Relaxed structures: InSe

Shear strain was applied to InSe between [11-20] and [1-100]. The strain is the decrease of the right angle between them, in hundredths of a radian. Only the atoms relaxed in the strained cells.

InSe (P63/mmc), relaxed in HSE06+D3 (VASP):
{"group": "P6_3/mmc", "cell": {"a": 4.027, "c": 17.208}, "sites": [["In", "4f", "1/3", "2/3", 0.169], ["Se", "4f", "1/3", "2/3", 0.5964]]}

InSe (P63/mmc), relaxed in rev-vdW-DF2 (Quantum ESPRESSO):
{"group": "P6_3/mmc", "cell": {"a": 4.051, "c": 16.94}, "sites": [["In", "4f", "1/3", "2/3", 0.1673], ["Se", "4f", "1/3", "2/3", 0.5913]]}

InSe (P63/mmc), +1.12% shear strain between [11-20] and [1-100], relaxed in HSE06+D3 (VASP):
{"group": "P2_1/m", "cell": {"a": 4.008, "b": 17.219, "c": 4.027, "beta": 119.52}, "sites": [["In", "4f", 0.3337, 0.669, 0.6641], ["Se", "4f", 0.333, 0.0965, 0.6716]]}

InSe (P63/mmc), +1.12% shear strain between [11-20] and [1-100], relaxed in r2SCAN+D3(BJ) (VASP):
{"group": "P2_1/m", "cell": {"a": 4.002, "b": 16.956, "c": 4.022, "beta": 119.52}, "sites": [["In", "4f", 0.3335, 0.6678, 0.6656], ["Se", "4f", 0.3332, 0.0932, 0.6701]]}

InSe (P63/mmc), +2.25% shear strain between [11-20] and [1-100], relaxed in HSE06+D3 (VASP):
{"group": "P2_1/m", "cell": {"a": 3.988, "b": 17.219, "c": 4.028, "beta": 119.03}, "sites": [["In", "4f", 0.3342, 0.669, 0.6632], ["Se", "4f", 0.3323, 0.0965, 0.6748]]}

InSe (P63/mmc), +2.25% shear strain between [11-20] and [1-100], relaxed in rev-vdW-DF2 (Quantum ESPRESSO):
{"group": "P2_1/m", "cell": {"a": 4.012, "b": 16.938, "c": 4.052, "beta": 119.03}, "sites": [["In", "4f", 0.3334, 0.6673, 0.6667], ["Se", "4f", 0.3332, 0.0913, 0.6715]]}

InSe (P63/mmc), +2.25% shear strain between [11-20] and [1-100], relaxed in r2SCAN+D3(BJ) (VASP):
{"group": "P2_1/m", "cell": {"a": 3.982, "b": 16.956, "c": 4.022, "beta": 119.03}, "sites": [["In", "4f", 0.3338, 0.6678, 0.6652], ["Se", "4f", 0.3328, 0.0932, 0.6729]]}

InSe (P63/mmc), +3.38% shear strain between [11-20] and [1-100], relaxed in HSE06+D3 (VASP):
{"group": "P2_1/m", "cell": {"a": 3.968, "b": 17.219, "c": 4.028, "beta": 118.54}, "sites": [["In", "4f", 0.3343, 0.669, 0.6643], ["Se", "4f", 0.332, 0.0965, 0.676]]}

InSe (P63/mmc), +3.38% shear strain between [11-20] and [1-100], relaxed in rev-vdW-DF2 (Quantum ESPRESSO):
{"group": "P2_1/m", "cell": {"a": 3.992, "b": 16.938, "c": 4.052, "beta": 118.54}, "sites": [["In", "4f", 0.3337, 0.6673, 0.6632], ["Se", "4f", 0.3324, 0.0913, 0.6772]]}

InSe (P63/mmc), +3.38% shear strain between [11-20] and [1-100], relaxed in r2SCAN+D3(BJ) (VASP):
{"group": "P2_1/m", "cell": {"a": 3.963, "b": 16.956, "c": 4.022, "beta": 118.54}, "sites": [["In", "4f", 0.334, 0.6678, 0.6643], ["Se", "4f", 0.3322, 0.0932, 0.6761]]}
